Computed properties of Hf3WSi8 (Amm2)

Hf3WSi8 was derived from Ti3WSi8 (Amm2; itself made from TiSi2 by substitution) by replacing Ti by Hf.

r2SCAN: meta-GGA DFT (our DFT code), gave the structure
PBEsol: plane-wave DFT (our DFT code), relaxed for itself
PET-OMat-S: machine-learned potential, relaxed for itself

Computing times, on virtual CPUs of a shared Intel Xeon (Granite Rapids) server
Method | k-points | One run
r2SCAN (our DFT code) | 8×8×4 | 4.3 min on 2 CPUs
r2SCAN (VASP) | 8×8×4 | not given
PBEsol (our DFT code) | 8×8×4 | 3.5 min on 1 CPU
r2SCAN+D3(BJ)-ATM (our DFT code) | 8×8×4 | 4.5 min on 1 CPU
PET-OMat-S | n/a | under 1 s on 1 CPU
One run is the wall time to compute the 12-atom cell from scratch, at fixed geometry with those k-points, plus any analysis of its bands, orbitals and charges, which differs between methods.

The density of states is a broadened average over interpolated bands, and can be 20% or more from the value at the Fermi level itself.

Property | r2SCAN | PBEsol | PET-OMat-S
Formation energy (eV/atom) | −0.359 | −0.477 | −0.386
Volume per atom (Å³) | 15.63 | 15.35 | 15.85
Bulk modulus (GPa) | n/a | n/a | 132
Density of states within 0.4 eV of E_F (states/eV per atom) | 0.37 | 0.41 | n/a

It has no band gap in r2SCAN, and the states at the Fermi level are mainly Hf d, Si p and W d.

At 0 K, PET-OMat-S finds it unstable, with imaginary vibration in a supercell of 24 atoms (down to 58i cm⁻¹).

The crystal is orthorhombic, Amm2 (No. 38), with a = 7.197 Å, b = 3.623 Å, c = 14.383 Å. Its sites are Si 4c (0.237, 0, 0.4422), 2b (1/2, 0, 0.5488), 4c (0.248, 0, 0.7517), 2b (1/2, 0, 0.2520), 2a (0, 0, 0.5590), 2a (0, 0, 0.2545); Hf 4c (0.248, 0, 0.1072), 2b (1/2, 0, 0.8969); W 2a (0, 0, 0.8864).